Relaxed structures: Al2PAs

Films of Al2PAs with (11-20) faces were cut to different thicknesses. Each has the bulk's composition, and bare surfaces. The in-plane lattice was held at the bulk's, and all atoms relaxed.

The (11-20) surface of Al2PAs (P3m1), 3.9 Å film, relaxed in PBEsol (VASP):
8
Lattice="6.4633 0 0 0 6.8128 0 0 0 14.9668" pbc="T T F"
As 4.157 5.64 6.211
P 0.935 3.448 6.391
Al 3.09 3.719 7.199
Al 6.36 5.36 7.169
Al 3.09 0.312 7.768
Al 6.36 1.954 7.798
P 0.935 0.042 8.576
As 4.157 2.234 8.756

The (11-20) surface of Al2PAs (P3m1), 7.9 Å film, relaxed in PBEsol (VASP):
16
Lattice="6.4633 0 0 0 6.8128 0 0 0 18.9004" pbc="T T F"
As 4.058 5.805 6.185
P 0.834 3.331 6.41
Al 3.017 3.801 6.999
Al 6.262 5.3 7.034
Al 3.282 6.746 8.319
Al 0.161 2.293 8.407
As 4.125 2.248 8.507
P 0.882 6.811 8.477
P 0.882 3.404 10.424
As 4.125 5.655 10.393
Al 0.161 5.7 10.494
Al 3.282 3.34 10.582
Al 3.017 0.394 11.902
Al 6.262 1.893 11.867
P 0.834 6.737 12.49
As 4.058 2.399 12.715

The (11-20) surface of Al2PAs (P3m1), 11.8 Å film, relaxed in PBEsol (VASP):
24
Lattice="6.4633 0 0 0 6.8128 0 0 0 22.834" pbc="T T F"
As 4.03 5.824 6.178
P 0.801 3.336 6.438
Al 2.994 3.812 6.967
Al 6.226 5.308 7.036
Al 3.247 6.757 8.315
As 4.103 2.244 8.45
Al 0.127 2.292 8.436
P 0.855 0.005 8.485
P 0.86 3.397 10.433
As 4.099 5.669 10.364
Al 3.246 3.374 10.466
Al 0.113 5.672 10.456
Al 0.113 2.266 12.378
P 0.86 6.803 12.401
Al 3.246 6.78 12.368
As 4.099 2.263 12.47
P 0.855 3.411 14.349
Al 0.127 5.699 14.398
As 4.103 5.65 14.384
Al 3.247 3.35 14.519
Al 6.226 1.902 15.798
Al 2.994 0.405 15.867
P 0.801 6.742 16.396
As 4.03 2.417 16.656

The (11-20) surface of Al2PAs (P3m1), 15.7 Å film, relaxed in PBEsol (VASP):
32
Lattice="6.4633 0 0 0 6.8128 0 0 0 26.7676" pbc="T T F"
As 4.017 5.834 6.172
P 0.785 3.344 6.451
Al 2.982 3.821 6.957
Al 6.207 5.316 7.045
Al 3.232 6.761 8.311
As 4.09 2.248 8.431
P 0.84 0.009 8.499
Al 0.114 2.299 8.45
Al 3.228 3.382 10.439
As 4.083 5.675 10.36
P 0.844 3.395 10.454
Al 0.096 5.669 10.465
Al 0.094 2.258 12.404
As 4.093 2.253 12.419
P 0.849 6.805 12.412
Al 3.227 6.788 12.363
As 4.093 5.659 14.348
P 0.849 3.399 14.356
Al 3.227 3.382 14.404
Al 0.094 5.665 14.364
Al 0.096 2.263 16.302
P 0.844 6.801 16.313
Al 3.228 6.789 16.328
As 4.083 2.269 16.407
P 0.84 3.415 18.269
Al 0.114 5.705 18.317
As 4.09 5.654 18.337
Al 3.232 3.355 18.456
Al 6.207 1.91 19.723
Al 2.982 0.414 19.811
P 0.785 6.75 20.317
As 4.017 2.428 20.595
